Relaxed structures: LiNbO3

In LiNbO3, one Nb atom in 8 was replaced by Ti or Zr. All runs used one cell of 40 atoms, in which the atoms and the lattice relaxed.

Ti substituting for Nb in LiNbO3 (R3c), 1 in 8, spin-polarized, relaxed in PBEsol (Quantum ESPRESSO):
{"group": "R3", "cell": {"a": 10.25, "c": 13.804}, "sites": [["Li", "3a", 0, 0, 0.2854], ["Li", "3a", 0, 0, 0.7899], ["Li", "9b", 0.0037, 0.5023, 0.783], ["Li", "9b", 0.1685, 0.3384, 0.6178], ["Nb", "3a", 0, 0, 0.5034], ["Nb", "9b", 0.0009, 0.5012, 0.0019], ["Nb", "9b", 0.1668, 0.8323, 0.8351], ["O", "9b", 0.0033, 0.3143, 0.735], ["O", "9b", 0.0054, 0.1892, 0.2346], ["O", "9b", 0.0068, 0.8151, 0.7332], ["O", "9b", 0.0074, 0.6908, 0.2326], ["O", "9b", 0.0165, 0.8555, 0.4004], ["O", "9b", 0.0213, 0.1621, 0.9008], ["O", "9b", 0.17, 0.1438, 0.0666], ["O", "9b", 0.1715, 0.0213, 0.5677], ["Ti", "3a", 0, 0, 0.0005]]}

Zr substituting for Nb in LiNbO3 (R3c), 1 in 8, relaxed in PBEsol (Quantum ESPRESSO):
{"group": "R3", "cell": {"a": 10.303, "c": 13.901}, "sites": [["Li", "3a", 0, 0, 0.2879], ["Li", "3a", 0, 0, 0.7835], ["Li", "9b", 0.0006, 0.4996, 0.2843], ["Li", "9b", 0.1658, 0.8315, 0.1177], ["Nb", "3a", 0, 0, 0.5032], ["Nb", "9b", 0.1668, 0.3337, 0.337], ["Nb", "9b", 0.1679, 0.8273, 0.8346], ["O", "9b", 0.003, 0.8157, 0.7345], ["O", "9b", 0.0049, 0.3165, 0.7333], ["O", "9b", 0.0053, 0.6898, 0.2361], ["O", "9b", 0.006, 0.1892, 0.2348], ["O", "9b", 0.0166, 0.1648, 0.8954], ["O", "9b", 0.0194, 0.8579, 0.4017], ["O", "9b", 0.1721, 0.0246, 0.5677], ["O", "9b", 0.177, 0.6925, 0.7349], ["Zr", "3a", 0, 0, 0.9954]]}
